Relaxed structures: LaPd2SbAs

In LaPd2SbAs, every Pd atom was replaced by Zn, Pt or Au. Each began in the structure of LaPd2SbAs, and the atoms and the lattice relaxed within its symmetry.

LaPd2SbAs (P4/nmm), relaxed in r2SCAN+SOC:
{"group": "P4/nmm", "origin": 2, "cell": {"a": 4.601, "c": 10.082}, "sites": [["As", "2b", 0.25, 0.75, 0.5], ["La", "2c", 0.25, 0.25, 0.7368], ["Pd", "2a", 0.25, 0.75, 0], ["Pd", "2c", 0.25, 0.25, 0.3961], ["Sb", "2c", 0.25, 0.25, 0.1354]]}

LaPd2SbAs (P4/nmm), relaxed in HSE12s:
{"group": "P4/nmm", "origin": 2, "cell": {"a": 4.574, "c": 10.071}, "sites": [["As", "2b", 0.25, 0.75, 0.5], ["La", "2c", 0.25, 0.25, 0.7371], ["Pd", "2a", 0.25, 0.75, 0], ["Pd", "2c", 0.25, 0.25, 0.3954], ["Sb", "2c", 0.25, 0.25, 0.1346]]}

LaZn2SbAs (P4/nmm), unstable to distortion according to a learned potential, relaxed in PBEsol:
{"group": "P4/nmm", "origin": 2, "cell": {"a": 4.857, "c": 9.296}, "sites": [["As", "2b", 0.25, 0.75, 0.5], ["La", "2c", 0.25, 0.25, 0.7366], ["Sb", "2c", 0.25, 0.25, 0.1276], ["Zn", "2a", 0.25, 0.75, 0], ["Zn", "2c", 0.25, 0.25, 0.4082]]}

LaZn2SbAs (P4/nmm), unstable to distortion according to a learned potential, relaxed in r2SCAN+SOC:
{"group": "P4/nmm", "origin": 2, "cell": {"a": 4.922, "c": 9.391}, "sites": [["As", "2b", 0.25, 0.75, 0.5], ["La", "2c", 0.25, 0.25, 0.7311], ["Sb", "2c", 0.25, 0.25, 0.1269], ["Zn", "2a", 0.25, 0.75, 0], ["Zn", "2c", 0.25, 0.25, 0.4074]]}

LaZn2SbAs (P4/nmm), unstable to distortion according to a learned potential, relaxed in HSE06:
{"group": "P4/nmm", "origin": 2, "cell": {"a": 4.939, "c": 9.431}, "sites": [["As", "2b", 0.25, 0.75, 0.5], ["La", "2c", 0.25, 0.25, 0.7271], ["Sb", "2c", 0.25, 0.25, 0.1268], ["Zn", "2a", 0.25, 0.75, 0], ["Zn", "2c", 0.25, 0.25, 0.4061]]}

LaZn2SbAs (P4/nmm), unstable to distortion according to a learned potential, relaxed in HSE12s:
{"group": "P4/nmm", "origin": 2, "cell": {"a": 4.945, "c": 9.465}, "sites": [["As", "2b", 0.25, 0.75, 0.5], ["La", "2c", 0.25, 0.25, 0.7258], ["Sb", "2c", 0.25, 0.25, 0.127], ["Zn", "2a", 0.25, 0.75, 0], ["Zn", "2c", 0.25, 0.25, 0.4058]]}

LaPt2SbAs (P4/nmm), unstable to distortion according to a learned potential, relaxed in PBEsol:
{"group": "P4/nmm", "origin": 2, "cell": {"a": 4.57, "c": 9.997}, "sites": [["As", "2b", 0.25, 0.75, 0.5], ["La", "2c", 0.25, 0.25, 0.7417], ["Pt", "2a", 0.25, 0.75, 0], ["Pt", "2c", 0.25, 0.25, 0.3951], ["Sb", "2c", 0.25, 0.25, 0.1351]]}

LaPt2SbAs (P4/nmm), unstable to distortion according to a learned potential, relaxed in r2SCAN+SOC:
{"group": "P4/nmm", "origin": 2, "cell": {"a": 4.614, "c": 10.019}, "sites": [["As", "2b", 0.25, 0.75, 0.5], ["La", "2c", 0.25, 0.25, 0.742], ["Pt", "2a", 0.25, 0.75, 0], ["Pt", "2c", 0.25, 0.25, 0.3962], ["Sb", "2c", 0.25, 0.25, 0.1345]]}

LaPt2SbAs (P4/nmm), unstable to distortion according to a learned potential, relaxed in HSE06:
{"group": "P4/nmm", "origin": 2, "cell": {"a": 4.585, "c": 10.042}, "sites": [["As", "2b", 0.25, 0.75, 0.5], ["La", "2c", 0.25, 0.25, 0.7417], ["Pt", "2a", 0.25, 0.75, 0], ["Pt", "2c", 0.25, 0.25, 0.3954], ["Sb", "2c", 0.25, 0.25, 0.1347]]}

LaPt2SbAs (P4/nmm), unstable to distortion according to a learned potential, relaxed in HSE12s:
{"group": "P4/nmm", "origin": 2, "cell": {"a": 4.582, "c": 10.026}, "sites": [["As", "2b", 0.25, 0.75, 0.5], ["La", "2c", 0.25, 0.25, 0.7415], ["Pt", "2a", 0.25, 0.75, 0], ["Pt", "2c", 0.25, 0.25, 0.3956], ["Sb", "2c", 0.25, 0.25, 0.1343]]}

LaAu2SbAs (P4/nmm), unstable to distortion according to a learned potential, relaxed in PBEsol:
{"group": "P4/nmm", "origin": 2, "cell": {"a": 4.767, "c": 10.079}, "sites": [["As", "2b", 0.25, 0.75, 0.5], ["Au", "2a", 0.25, 0.75, 0], ["Au", "2c", 0.25, 0.25, 0.3944], ["La", "2c", 0.25, 0.25, 0.7361], ["Sb", "2c", 0.25, 0.25, 0.1349]]}

LaAu2SbAs (P4/nmm), unstable to distortion according to a learned potential, relaxed in r2SCAN+SOC:
{"group": "P4/nmm", "origin": 2, "cell": {"a": 4.833, "c": 10.04}, "sites": [["As", "2b", 0.25, 0.75, 0.5], ["Au", "2a", 0.25, 0.75, 0], ["Au", "2c", 0.25, 0.25, 0.3969], ["La", "2c", 0.25, 0.25, 0.7378], ["Sb", "2c", 0.25, 0.25, 0.1339]]}

LaAu2SbAs (P4/nmm), unstable to distortion according to a learned potential, relaxed in HSE06:
{"group": "P4/nmm", "origin": 2, "cell": {"a": 4.765, "c": 10.351}, "sites": [["As", "2b", 0.25, 0.75, 0.5], ["Au", "2a", 0.25, 0.75, 0], ["Au", "2c", 0.25, 0.25, 0.3901], ["La", "2c", 0.25, 0.25, 0.729], ["Sb", "2c", 0.25, 0.25, 0.1366]]}

LaAu2SbAs (P4/nmm), unstable to distortion according to a learned potential, relaxed in HSE12s:
{"group": "P4/nmm", "origin": 2, "cell": {"a": 4.761, "c": 10.387}, "sites": [["As", "2b", 0.25, 0.75, 0.5], ["Au", "2a", 0.25, 0.75, 0], ["Au", "2c", 0.25, 0.25, 0.3897], ["La", "2c", 0.25, 0.25, 0.7283], ["Sb", "2c", 0.25, 0.25, 0.1371]]}

LaAu2SbAs (P4/nmm), held on the lattice of LaPd2SbAs, relaxed in r2SCAN:
{"group": "P4/nmm", "origin": 2, "cell": {"a": 4.601, "c": 10.084}, "sites": [["As", "2b", 0.25, 0.75, 0.5], ["Au", "2a", 0.25, 0.75, 0], ["Au", "2c", 0.25, 0.25, 0.3904], ["La", "2c", 0.25, 0.25, 0.7368], ["Sb", "2c", 0.25, 0.25, 0.1376]]}

LaAu2SbAs (P4/nmm), held on the lattice of LaPd2SbAs, relaxed in PBEsol:
{"group": "P4/nmm", "origin": 2, "cell": {"a": 4.544, "c": 10.027}, "sites": [["As", "2b", 0.25, 0.75, 0.5], ["Au", "2a", 0.25, 0.75, 0], ["Au", "2c", 0.25, 0.25, 0.3896], ["La", "2c", 0.25, 0.25, 0.7375], ["Sb", "2c", 0.25, 0.25, 0.1379]]}

LaAu2SbAs (P4/nmm), held on the lattice of LaPd2SbAs, relaxed in r2SCAN+SOC:
{"group": "P4/nmm", "origin": 2, "cell": {"a": 4.601, "c": 10.082}, "sites": [["As", "2b", 0.25, 0.75, 0.5], ["Au", "2a", 0.25, 0.75, 0], ["Au", "2c", 0.25, 0.25, 0.3905], ["La", "2c", 0.25, 0.25, 0.7377], ["Sb", "2c", 0.25, 0.25, 0.1373]]}

LaAu2SbAs (P4/nmm), held on the lattice of LaPd2SbAs, relaxed in HSE06:
{"group": "P4/nmm", "origin": 2, "cell": {"a": 4.575, "c": 10.084}, "sites": [["As", "2b", 0.25, 0.75, 0.5], ["Au", "2a", 0.25, 0.75, 0], ["Au", "2c", 0.25, 0.25, 0.3892], ["La", "2c", 0.25, 0.25, 0.736], ["Sb", "2c", 0.25, 0.25, 0.1382]]}

LaAu2SbAs (P4/nmm), held on the lattice of LaPd2SbAs, relaxed in HSE12s:
{"group": "P4/nmm", "origin": 2, "cell": {"a": 4.575, "c": 10.07}, "sites": [["As", "2b", 0.25, 0.75, 0.5], ["Au", "2a", 0.25, 0.75, 0], ["Au", "2c", 0.25, 0.25, 0.3894], ["La", "2c", 0.25, 0.25, 0.7357], ["Sb", "2c", 0.25, 0.25, 0.1383]]}
